Computed properties of Sr3BaHF7 (Amm2)

Sr3BaHF7 was built from Sr3CaHF7 (Amm2; itself made from SrF2 by substitution) by replacing Ca by Ba.

How was it computed?
PBEsol: plane-wave DFT (GPAW), gave the structure
HSE06@PBE: hybrid DFT (GPAW), at the PBEsol geometry
SevenNet-0: machine-learned potential, relaxed for itself

Computing times, on virtual CPUs of a shared server
Method | k-points | One run
PBEsol (GPAW) | 6×4×4 | 4 min on 2 CPUs
HSE06@PBE (GPAW) | 4×2×2 | 3 min on 2 CPUs
SevenNet-0 | n/a | under 1 s on 1 CPU
One run is the wall time to compute the 12-atom cell from scratch, at fixed geometry with those k-points, plus any analysis of its bands, orbitals and charges, which differs between methods.

Where are the atoms?
Orthorhombic, Amm2 (No. 38), with a = 4.142 Å, b = 8.292 Å, c = 11.757 Å
H 2a (0, 0, 0.6341)
F 4e (1/2, 0.242, 0.1288), 4e (1/2, 0.259, 0.3718), 2a (0, 0, 0.8753), 2a (0, 0, 0.3655), 2a (0, 0, 0.1228)
Ba 2b (1/2, 0, 0.5004)
Sr 4d (0, 0.250, 0.2504), 2b (1/2, 0, 0.9998)

Ba has 6 F at 2.61 to 2.63 and 2 H at 2.60 Å.

What does the calculation predict?
Property | Method and value
Band gap (eV) | PBEsol gives 4.61, HSE06@PBE gives 5.96
Formation energy (eV/atom) | PBEsol gives −3.485, SevenNet-0 gives −3.470
Volume per atom (Å³) | PBEsol gives 16.83, SevenNet-0 gives 17.68
Bulk modulus (GPa) | SevenNet-0 gives 55
Harmonic-mean electron mass (m_e) | PBEsol gives 1.730

In PBEsol the gap is indirect; the conduction edge is mainly F p and Ba d.

What is known of its stability?
At 0 K, SevenNet-0 finds no imaginary vibration in a supercell of 24 atoms.